Relaxed structures: Te

Films of Te with (010) faces were cut to different thicknesses. Each has the bulk's composition, and bare surfaces. The in-plane lattice was held at the bulk's, and all atoms relaxed.

Te (P212121), relaxed in PBEsol:
{"group": "P2_12_12_1", "cell": {"a": 7.205, "b": 8.235, "c": 9.289}, "sites": [["Te", "4a", 0.0064, 0.4021, 0.8434], ["Te", "4a", 0.0289, 0.7305, 0.2258], ["Te", "4a", 0.1638, 0.9929, 0.0473], ["Te", "4a", 0.2304, 0.4689, 0.0924]]}

The (010) surface of Te (P212121), 4.2 Å film, relaxed in PBEsol:
8
Lattice="9.2863 0 0 0 7.2052 0 0 0 17.0056" pbc="T T F"
Te 3.191 0.154 7.28
Te 1.931 3.76 7.282
Te 5.716 2.041 8.326
Te 8.697 5.642 8.325
Te 1.072 1.562 8.68
Te 4.053 5.165 8.681
Te 7.835 3.448 9.726
Te 6.574 7.048 9.724

The (010) surface of Te (P212121), 4.2 Å film, relaxed in r2SCAN:
8
Lattice="9.6918 0 0 0 7.5679 0 0 0 17.0056" pbc="T T F"
Te 3.346 0.133 7.102
Te 2 3.918 7.106
Te 1.415 1.701 8.517
Te 6.261 2.083 8.489
Te 3.935 5.486 8.514
Te 8.781 5.866 8.492
Te 8.192 3.651 9.904
Te 6.846 7.434 9.9

The (010) surface of Te (P212121), 8.5 Å film, relaxed in PBEsol:
16
Lattice="9.2863 0 0 0 7.2052 0 0 0 21.2548" pbc="T T F"
Te 2.184 3.699 7.122
Te 3.456 0.226 7.456
Te 5.797 1.991 8.316
Te 8.649 5.698 8.425
Te 4.226 5.009 8.619
Te 1.272 1.705 8.806
Te 8.056 3.313 9.713
Te 6.776 7.18 10.02
Te 2.511 3.578 11.234
Te 1.23 6.916 11.542
Te 8.014 5.308 12.449
Te 5.06 1.406 12.636
Te 0.637 2.095 12.83
Te 3.489 5.593 12.939
Te 5.83 3.828 13.799
Te 7.103 0.097 14.133

The (010) surface of Te (P212121), 8.5 Å film, relaxed in r2SCAN:
16
Lattice="9.6918 0 0 0 7.5679 0 0 0 21.2548" pbc="T T F"
Te 2.431 3.825 6.873
Te 3.661 0.189 7.226
Te 6.366 2.031 8.324
Te 8.769 5.935 8.312
Te 1.534 1.795 8.421
Te 4.204 5.391 8.449
Te 8.493 3.534 9.558
Te 7.141 0.003 9.995
Te 2.551 3.787 11.26
Te 1.199 7.318 11.697
Te 5.488 1.607 12.806
Te 8.158 5.579 12.834
Te 0.923 2.151 12.943
Te 3.326 5.815 12.931
Te 6.031 3.973 14.029
Te 7.261 0.041 14.382

The (010) surface of Te (P212121), 12.7 Å film, relaxed in PBEsol:
24
Lattice="9.2863 0 0 0 7.2052 0 0 0 25.5039" pbc="T T F"
Te 2.181 3.578 7.136
Te 3.327 0.154 7.597
Te 5.693 1.897 8.33
Te 8.536 5.774 8.389
Te 4.15 4.907 8.681
Te 1.081 1.713 8.831
Te 7.926 3.381 9.628
Te 6.798 0.044 10.15
Te 2.401 3.647 11.155
Te 1.271 6.998 11.757
Te 8.169 5.354 12.471
Te 5.147 1.344 12.651
Te 0.504 2.259 12.852
Te 3.526 5.454 13.033
Te 5.914 3.81 13.747
Te 7.044 7.161 14.348
Te 2.155 3.558 15.354
Te 3.283 0.222 15.876
Te 5.725 1.89 16.673
Te 8.793 5.901 16.823
Te 3.892 5.033 17.115
Te 1.049 1.705 17.174
Te 7.971 3.448 17.907
Te 6.824 0.025 18.368

The (010) surface of Te (P212121), 12.7 Å film, relaxed in r2SCAN:
24
Lattice="9.6918 0 0 0 7.5679 0 0 0 25.5039" pbc="T T F"
Te 2.36 3.788 6.818
Te 3.537 0.196 7.249
Te 6.216 2.031 8.247
Te 8.639 5.967 8.18
Te 1.357 1.82 8.384
Te 4.102 5.361 8.41
Te 8.367 3.559 9.423
Te 7.102 0.046 9.94
Te 2.444 3.792 11.134
Te 1.205 7.286 11.667
Te 8.235 5.608 12.645
Te 5.592 1.602 12.715
Te 0.746 2.181 12.789
Te 3.389 5.744 12.859
Te 6.051 4.066 13.837
Te 7.29 7.559 14.369
Te 2.256 3.738 15.564
Te 3.521 0.225 16.081
Te 6.203 1.964 17.12
Te 8.948 5.991 17.094
Te 1.37 1.753 17.257
Te 3.793 5.384 17.323
Te 8.383 3.588 18.255
Te 7.206 7.563 18.686

The (010) surface of Te (P212121), 17.0 Å film, relaxed in PBEsol:
32
Lattice="9.2863 0 0 0 7.2052 0 0 0 29.7531" pbc="T T F"
Te 2.244 3.549 7.216
Te 3.341 0.142 7.74
Te 5.722 1.86 8.368
Te 8.608 5.817 8.43
Te 4.214 4.874 8.762
Te 1.085 1.757 8.952
Te 7.942 3.433 9.649
Te 6.871 0.075 10.237
Te 2.463 3.717 11.183
Te 1.415 7.082 11.943
Te 8.328 5.458 12.502
Te 5.171 1.293 12.654
Te 0.531 2.365 12.921
Te 3.717 5.377 13.112
Te 6.066 3.732 13.679
Te 7.07 7.111 14.473
Te 2.217 3.508 15.28
Te 3.22 0.129 16.074
Te 5.57 1.775 16.642
Te 8.755 5.967 16.832
Te 4.115 4.895 17.099
Te 0.958 1.855 17.251
Te 7.871 3.48 17.81
Te 6.823 0.115 18.57
Te 2.416 3.677 19.516
Te 1.344 7.035 20.104
Te 8.201 5.36 20.802
Te 5.073 1.272 20.992
Te 0.679 2.214 21.323
Te 3.564 5.463 21.385
Te 5.946 3.745 22.013
Te 7.043 7.152 22.537
